Relaxed structures: InGaAl2O6

Biaxial strain was applied to InGaAl2O6 in the (0001) plane. Positive strain is tensile. The atoms and the rest of the lattice relaxed, so that the only stress is the imposed one.

InGaAl2O6 (R3), -1% biaxial strain in the (0001) plane, relaxed in PBE (VASP):
{"group": "R3", "cell": {"a": 5.032, "c": 13.668}, "sites": [["Al", "3a", 0, 0, 0.1451], ["Al", "3a", 0, 0, 0.3511], ["Ga", "3a", 0, 0, 0.6493], ["In", "3a", 0, 0, 0.8619], ["O", "9b", 0.0028, 0.6605, 0.4132], ["O", "9b", 0.0329, 0.297, 0.251]]}

InGaAl2O6 (R3), +1% biaxial strain in the (0001) plane, relaxed in PBE (VASP):
{"group": "R3", "cell": {"a": 5.134, "c": 13.489}, "sites": [["Al", "3a", 0, 0, 0.6479], ["Al", "3a", 0, 0, 0.8556], ["Ga", "3a", 0, 0, 0.3528], ["In", "3a", 0, 0, 0.137], ["O", "9b", 0.0097, 0.6733, 0.92], ["O", "9b", 0.069, 0.3713, 0.4156]]}

InGaAl2O6 (R3), +2% biaxial strain in the (0001) plane, relaxed in PBE (VASP):
{"group": "R3", "cell": {"a": 5.185, "c": 13.404}, "sites": [["Al", "3a", 0, 0, 0.6475], ["Al", "3a", 0, 0, 0.856], ["Ga", "3a", 0, 0, 0.3537], ["In", "3a", 0, 0, 0.1365], ["O", "9b", 0.01, 0.6735, 0.9199], ["O", "9b", 0.0688, 0.372, 0.4155]]}

InGaAl2O6 (R3), +2% biaxial strain in the (0001) plane, other dimensions held, relaxed in PBE (VASP):
{"group": "R3", "cell": {"a": 5.185, "c": 13.577}, "sites": [["Al", "3a", 0, 0, 0.6481], ["Al", "3a", 0, 0, 0.8559], ["Ga", "3a", 0, 0, 0.3535], ["In", "3a", 0, 0, 0.1376], ["O", "9b", 0.0097, 0.6732, 0.9198], ["O", "9b", 0.0683, 0.3719, 0.4152]]}
